Relaxed structures: NiAlS2

Films of NiAlS2 with (110) faces were cut to different thicknesses. Each has the bulk's composition, and bare surfaces. The in-plane lattice was held at the bulk's, and all atoms relaxed.

NiAlS2 (I-42d), spin-polarized, relaxed in PBEsol:
{"group": "I-42d", "cell": {"a": 5.163, "c": 10.389}, "sites": [["Al", "4b", 0, 0, 0.5], ["Ni", "4a", 0, 0, 0], ["S", "8d", 0.2397, 0.75, 0.125]]}

The (110) surface of NiAlS2 (I-42d), 3.7 Å film, spin-polarized, relaxed in PBEsol:
8
Lattice="6.3489 0 0 -2.1508 5.9735 0 0 0 14.9006" pbc="T T F"
S 0.37 4.06 6.376
S 5.435 0.876 6.485
Ni 5.039 2.977 7.303
Al -1.398 5.528 7.388
Al 1.777 5.527 7.512
Ni 1.865 2.977 7.598
S 2.261 0.876 8.416
S 3.544 4.06 8.525

The (110) surface of NiAlS2 (I-42d), 5.5 Å film, spin-polarized, relaxed in PBEsol:
12
Lattice="6.3489 0 0 -2.1508 5.9735 0 0 0 16.7259" pbc="T T F"
S 1.029 3.65 6.212
S 5.2 0.814 6.463
Ni -0.765 2.922 7.15
Al 1.264 5.623 7.176
Al 6.209 0.098 8.363
S 1.973 0.98 8.352
Ni 1.628 3.318 8.363
S 3.945 3.785 8.374
Al -0.664 2.88 9.549
Ni 1.19 5.704 9.576
S 5.194 0.805 10.263
S 1.112 3.769 10.514

The (110) surface of NiAlS2 (I-42d), 7.3 Å film, spin-polarized, relaxed in PBEsol:
16
Lattice="6.3489 0 0 -2.1508 5.9735 0 0 0 18.5512" pbc="T T F"
S 0.998 3.693 6.102
S 5.218 0.788 6.597
Ni -0.648 2.868 7.208
Al 1.306 5.532 7.298
Ni 1.788 3.321 8.142
S 4.021 3.722 8.303
Al 6.314 0.045 8.417
S 2.046 0.939 8.401
Al 5.238 3.031 10.134
S 0.971 3.926 10.15
S 5.096 0.735 10.248
Ni 2.863 0.334 10.409
Al 2.382 2.546 11.253
Ni -1.723 5.855 11.344
S 4.142 3.774 11.954
S 2.073 0.706 12.449
